Relaxed structures: W2MoSi6

A uniaxial stress strained W2MoSi6 along [100]. Positive strain is tensile. Indices refer to the conventional cell of the ordered crystal (C222). On the hexagonal axes of the simpler crystal in which Mo and W aren't told apart, [100] is of the type <11-20>. The atoms and the rest of the lattice relaxed, so that the only stress is the imposed one.

W2MoSi6 (C222), relaxed in PBE (GPAW):
{"group": "C222", "cell": {"a": 4.616, "b": 8.005, "c": 6.637}, "sites": [["Mo", "2b", 0, 0.5, 0], ["Si", "4g", 0, 0.163, 0], ["Si", "8l", 0.2466, 0.0818, 0.6674], ["W", "4k", 0.25, 0.25, 0.3331]]}

W2MoSi6 (C222), +0.8% uniaxial strain along [100], relaxed in PBE (GPAW):
{"group": "C222", "cell": {"a": 4.653, "b": 7.999, "c": 6.621}, "sites": [["Mo", "2b", 0, 0.5, 0], ["Si", "4g", 0, 0.1631, 0], ["Si", "8l", 0.2465, 0.0817, 0.6674], ["W", "4k", 0.25, 0.25, 0.3331]]}

W2MoSi6 (C222), +1.6% uniaxial strain along [100], relaxed in PBE (GPAW):
{"group": "C222", "cell": {"a": 4.69, "b": 7.995, "c": 6.605}, "sites": [["Mo", "2b", 0, 0.5, 0], ["Si", "4g", 0, 0.1633, 0], ["Si", "8l", 0.2463, 0.0817, 0.6673], ["W", "4k", 0.25, 0.25, 0.3331]]}

W2MoSi6 (C222), +2.4% uniaxial strain along [100], relaxed in PBE (GPAW):
{"group": "C222", "cell": {"a": 4.727, "b": 7.992, "c": 6.59}, "sites": [["Mo", "2b", 0, 0.5, 0], ["Si", "4g", 0, 0.1634, 0], ["Si", "8l", 0.2462, 0.0816, 0.6673], ["W", "4k", 0.25, 0.25, 0.3331]]}

W2MoSi6 (C222), +2.4% uniaxial strain along [100], relaxed in r2SCAN (GPAW):
{"group": "C222", "cell": {"a": 4.7, "b": 7.94, "c": 6.559}, "sites": [["Mo", "2b", 0, 0.5, 0], ["Si", "4g", 0, 0.1633, 0], ["Si", "8l", 0.2458, 0.0816, 0.6672], ["W", "4k", 0.25, 0.25, 0.3332]]}

W2MoSi6 (C222), +2.4% uniaxial strain along [100], other dimensions held, relaxed in PBE (GPAW):
{"group": "C222", "cell": {"a": 4.727, "b": 8.005, "c": 6.636}, "sites": [["Mo", "2b", 0, 0.5, 0], ["Si", "4g", 0, 0.1635, 0], ["Si", "8l", 0.2464, 0.0816, 0.6673], ["W", "4k", 0.25, 0.25, 0.3331]]}
